Relaxed structures: Co5NiS8

In Co5NiS8, one Ni atom in 4 was replaced by Cu or Au. All runs used one cell of 56 atoms, in which the atoms and the lattice relaxed.

Co5NiS8 (F-43m), relaxed in BEEF-vdW (VASP):
{"group": "F-43m", "cell": {"a": 9.384}, "sites": [["Co", "4c", 0.25, 0.25, 0.25], ["Co", "16e", 0.1257, 0.1257, 0.6257], ["Ni", "4a", 0, 0, 0], ["S", "16e", 0.1174, 0.1174, 0.3826], ["S", "16e", 0.1346, 0.1346, 0.8654]]}

Co5NiS8 (F-43m), relaxed in r2SCAN+rVV10 (our DFT code):
{"group": "F-43m", "cell": {"a": 9.25}, "sites": [["Co", "4c", 0.25, 0.25, 0.25], ["Co", "16e", 0.1257, 0.1257, 0.6257], ["Ni", "4a", 0, 0, 0], ["S", "16e", 0.1178, 0.1178, 0.3822], ["S", "16e", 0.1338, 0.1338, 0.8662]]}

Co5NiS8 (F-43m), relaxed in HSE06 (our DFT code) (doubtful: the cells may be in different spin or electronic states, so their differences needn't come from the stated change):
{"group": "F-43m", "cell": {"a": 9.284}, "sites": [["Co", "4c", 0.25, 0.25, 0.25], ["Co", "16e", 0.1264, 0.1264, 0.6264], ["Ni", "4a", 0, 0, 0], ["S", "16e", 0.1167, 0.1167, 0.3833], ["S", "16e", 0.135, 0.135, 0.865]]}

Cu substituting for Ni in Co5NiS8 (F-43m), 1 in 4, relaxed in r2SCAN (our DFT code):
{"group": "P-43m", "cell": {"a": 9.297}, "sites": [["Co", "4e", 0.2498, 0.2498, 0.2498], ["Co", "4e", 0.3744, 0.3744, 0.6256], ["Co", "12i", 0.1264, 0.1264, 0.6248], ["Cu", "1a", 0, 0, 0], ["Ni", "3c", 0, 0.5, 0.5], ["S", "4e", 0.1381, 0.1381, 0.8619], ["S", "4e", 0.3822, 0.3822, 0.3822], ["S", "12i", 0.1174, 0.1174, 0.3821], ["S", "12i", 0.1345, 0.3667, 0.6333]]}

Cu substituting for Ni in Co5NiS8 (F-43m), 1 in 4, relaxed in PBEsol (our DFT code):
{"group": "P-43m", "cell": {"a": 9.184}, "sites": [["Co", "4e", 0.2496, 0.2496, 0.2496], ["Co", "4e", 0.3758, 0.3758, 0.6242], ["Co", "12i", 0.125, 0.125, 0.6237], ["Cu", "1a", 0, 0, 0], ["Ni", "3c", 0, 0.5, 0.5], ["S", "4e", 0.1382, 0.1382, 0.8618], ["S", "4e", 0.3814, 0.3814, 0.3814], ["S", "12i", 0.1181, 0.1181, 0.3817], ["S", "12i", 0.1346, 0.3666, 0.6334]]}

Cu substituting for Ni in Co5NiS8 (F-43m), 1 in 4, relaxed in BEEF-vdW (VASP):
{"group": "P-43m", "cell": {"a": 9.401}, "sites": [["Co", "4e", 0.2497, 0.2497, 0.2497], ["Co", "4e", 0.3744, 0.3744, 0.6256], ["Co", "12i", 0.1264, 0.1264, 0.6247], ["Cu", "1a", 0, 0, 0], ["Ni", "3c", 0, 0.5, 0.5], ["S", "4e", 0.1388, 0.1388, 0.8612], ["S", "4e", 0.3824, 0.3824, 0.3824], ["S", "12i", 0.1172, 0.1172, 0.3825], ["S", "12i", 0.1351, 0.3662, 0.6338]]}

Cu substituting for Ni in Co5NiS8 (F-43m), 1 in 4, relaxed in r2SCAN+rVV10 (our DFT code):
{"group": "P-43m", "cell": {"a": 9.266}, "sites": [["Co", "4e", 0.2498, 0.2498, 0.2498], ["Co", "4e", 0.3745, 0.3745, 0.6255], ["Co", "12i", 0.1263, 0.1263, 0.6248], ["Cu", "1a", 0, 0, 0], ["Ni", "3c", 0, 0.5, 0.5], ["S", "4e", 0.1378, 0.1378, 0.8622], ["S", "4e", 0.382, 0.382, 0.382], ["S", "12i", 0.1176, 0.1176, 0.382], ["S", "12i", 0.1343, 0.3669, 0.6331]]}

Cu substituting for Ni in Co5NiS8 (F-43m), 1 in 4, relaxed in HSE06 (our DFT code) (doubtful: the cells may be in different spin or electronic states, so their differences needn't come from the stated change):
{"group": "P-43m", "cell": {"a": 9.332}, "sites": [["Co", "4e", 0.2514, 0.2514, 0.2514], ["Co", "4e", 0.3748, 0.3748, 0.6252], ["Co", "12i", 0.1276, 0.1276, 0.6248], ["Cu", "1a", 0, 0, 0], ["Ni", "3c", 0, 0.5, 0.5], ["S", "4e", 0.1401, 0.1401, 0.8599], ["S", "4e", 0.3852, 0.3852, 0.3852], ["S", "12i", 0.1139, 0.1139, 0.3797], ["S", "12i", 0.1375, 0.3667, 0.6333]]}

Au substituting for Ni in Co5NiS8 (F-43m), 1 in 4, relaxed in r2SCAN (our DFT code):
{"group": "P-43m", "cell": {"a": 9.329}, "sites": [["Au", "1a", 0, 0, 0], ["Co", "4e", 0.2492, 0.2492, 0.2492], ["Co", "4e", 0.3749, 0.3749, 0.6251], ["Co", "12i", 0.1275, 0.1275, 0.6219], ["Ni", "3c", 0, 0.5, 0.5], ["S", "4e", 0.1455, 0.1455, 0.8545], ["S", "4e", 0.3819, 0.3819, 0.3819], ["S", "12i", 0.1166, 0.1166, 0.381], ["S", "12i", 0.1354, 0.3679, 0.6321]]}

Au substituting for Ni in Co5NiS8 (F-43m), 1 in 4, relaxed in PBEsol (our DFT code):
{"group": "P-43m", "cell": {"a": 9.216}, "sites": [["Au", "1a", 0, 0, 0], ["Co", "4e", 0.2488, 0.2488, 0.2488], ["Co", "4e", 0.3763, 0.3763, 0.6237], ["Co", "12i", 0.1256, 0.1256, 0.6201], ["Ni", "3c", 0, 0.5, 0.5], ["S", "4e", 0.1459, 0.1459, 0.8541], ["S", "4e", 0.3809, 0.3809, 0.3809], ["S", "12i", 0.1174, 0.1174, 0.3802], ["S", "12i", 0.1356, 0.3677, 0.6323]]}

Au substituting for Ni in Co5NiS8 (F-43m), 1 in 4, relaxed in BEEF-vdW (VASP):
{"group": "P-43m", "cell": {"a": 9.433}, "sites": [["Au", "1a", 0, 0, 0], ["Co", "4e", 0.2492, 0.2492, 0.2492], ["Co", "4e", 0.375, 0.375, 0.625], ["Co", "12i", 0.1273, 0.1273, 0.6214], ["Ni", "3c", 0, 0.5, 0.5], ["S", "4e", 0.1463, 0.1463, 0.8537], ["S", "4e", 0.3821, 0.3821, 0.3821], ["S", "12i", 0.1165, 0.1165, 0.3813], ["S", "12i", 0.136, 0.3673, 0.6327]]}

Au substituting for Ni in Co5NiS8 (F-43m), 1 in 4, relaxed in r2SCAN+rVV10 (our DFT code):
{"group": "P-43m", "cell": {"a": 9.297}, "sites": [["Au", "1a", 0, 0, 0], ["Co", "4e", 0.2492, 0.2492, 0.2492], ["Co", "4e", 0.375, 0.375, 0.625], ["Co", "12i", 0.1273, 0.1273, 0.6218], ["Ni", "3c", 0, 0.5, 0.5], ["S", "4e", 0.1453, 0.1453, 0.8547], ["S", "4e", 0.3817, 0.3817, 0.3817], ["S", "12i", 0.1169, 0.1169, 0.3808], ["S", "12i", 0.1352, 0.368, 0.632]]}

Au substituting for Ni in Co5NiS8 (F-43m), 1 in 4, relaxed in HSE06 (our DFT code) (doubtful: the cells may be in different spin or electronic states, so their differences needn't come from the stated change):
{"group": "P-43m", "cell": {"a": 9.363}, "sites": [["Au", "1a", 0, 0, 0], ["Co", "4e", 0.2509, 0.2509, 0.2509], ["Co", "4e", 0.3751, 0.3751, 0.6249], ["Co", "12i", 0.1286, 0.1286, 0.6223], ["Ni", "3c", 0, 0.5, 0.5], ["S", "4e", 0.1462, 0.1462, 0.8538], ["S", "4e", 0.3852, 0.3852, 0.3852], ["S", "12i", 0.1132, 0.1132, 0.379], ["S", "12i", 0.1386, 0.3678, 0.6322]]}
